Orthorhombic TaW2MoP4 from first principles

The starting structure is that of MoP (P-6m2), with 1/2 of the Mo replaced by W and 1/4 of the Mo replaced by Ta in one ordered arrangement.

PBE: plane-wave DFT (Quantum ESPRESSO), gave the structure
PET-MAD-S 1.6: machine-learned potential, relaxed for itself

Computing times, on virtual CPUs of a shared server
Method | k-points | One run
PBE (Quantum ESPRESSO) | 12×6×7 | 4.1 min on 8 CPUs
r2SCAN (GPAW) | 12×6×7 | not given
PET-MAD-S 1.6 | n/a | under 1 s on 1 CPU
One run is the wall time to compute the 8-atom cell from scratch, at fixed geometry with those k-points, plus any analysis of its bands, orbitals and charges, which differs between methods.

The density of states is a broadened average over interpolated bands, and can be 20% or more from the value at the Fermi level itself. The formation energy's elemental references include orthorhombic P. The k-mesh alone can make changes of about 3% in the density of states, so its trend here is hardly resolved.

{"space_group": "Pmm2 (No. 25)", "abc_angstrom": [3.258, 6.47, 5.653], "angles": [90, 90, 90], "sites": [["P", "2g", 0, 0.2487, 0.6633], ["P", "2h", 0.5, 0.2447, 0.1697], ["Mo", "1c", 0.5, 0, 0.5031], ["Ta", "1b", 0, 0.5, 0.9986], ["W", "1a", 0, 0, 0.9971], ["W", "1d", 0.5, 0.5, 0.5019]]}

Property | Method and value
Formation energy (eV/atom) | PBE gives −0.612, PET-MAD-S 1.6 gives −0.611
Bulk modulus (GPa) | PET-MAD-S 1.6 gives 214
Density of states within 0.4 eV of E_F (states/eV per atom) | PBE gives 0.41

At 0 K, PBE in the program VASP finds no imaginary vibration at the zone centre.